Orthorhombic Cs2Sn2Cl3Br3 from first principles

Cs2Sn2Cl3Br3 was built from Cs2Pb2Cl3Br3 (Amm2; itself made from CsPbBr3 by substitution) by replacing Pb by Sn.

Method
PBE: plane-wave DFT (Quantum ESPRESSO), gave the structure
HSE06@PBE: hybrid DFT (GPAW), at the PBE geometry
PET-MAD-S 1.6: machine-learned potential, relaxed for itself

Computing times, on virtual CPUs of a shared server
Method | k-points | One run
PBE (Quantum ESPRESSO) | 4×3×3 | 2.4 min on 8 CPUs
SCAN (VASP) | 4×3×3 | not given
HSE06@PBE (GPAW) | 2×2×2 | not given
PET-MAD-S 1.6 | n/a | under 1 s on 1 CPU
One run is the wall time to compute the 10-atom cell from scratch, at fixed geometry with those k-points, plus any analysis of its bands, orbitals and charges, which differs between methods.

The formation energy's elemental references include the Br2 molecule.

Structure
data_Cs2Sn2Cl3Br3
_symmetry_space_group_name_H-M 'Amm2'
_symmetry_Int_Tables_number 38
_cell_length_a 5.986
_cell_length_b 11.363
_cell_length_c 11.24
_cell_angle_alpha 90
_cell_angle_beta 90
_cell_angle_gamma 90
loop_
_atom_site_label
_atom_site_fract_x
_atom_site_fract_y
_atom_site_fract_z
Cl1 0 0.19 0.0098
Cl2 0 0 0.2995
Br1 0.5 0.2413 0.239
Br2 0 0 0.6909
Cs1 0.5 0 0.4873
Cs2 0.5 0 0.9792
Sn1 0 0.2397 0.2368

Sn has 3 Br at 2.99 to 3.00 and 3 Cl at 2.61 to 3.17 Å.

Properties
Band gap (eV): PBE gives 1.10, HSE06@PBE gives 1.70
Formation energy (eV/atom): PBE gives −1.417, PET-MAD-S 1.6 gives −1.571
Volume per atom (Å³): PBE gives 38.23, PET-MAD-S 1.6 gives 36.82
Harmonic-mean electron mass (m_e): PBE gives 0.202
Harmonic-mean hole mass (m_e): PBE gives 0.17

In PBE the gap is direct; the valence edge is mainly Sn s, Br p and Cl p; the conduction edge is mainly Sn p.

Experiment
A sample of this composition has been made, with a cell that fits Pm-3m (Karmakar et al., 2020).

Stability
At 0 K, PET-MAD-S 1.6 finds it unstable, with imaginary vibration at the zone centre (down to 31i cm⁻¹).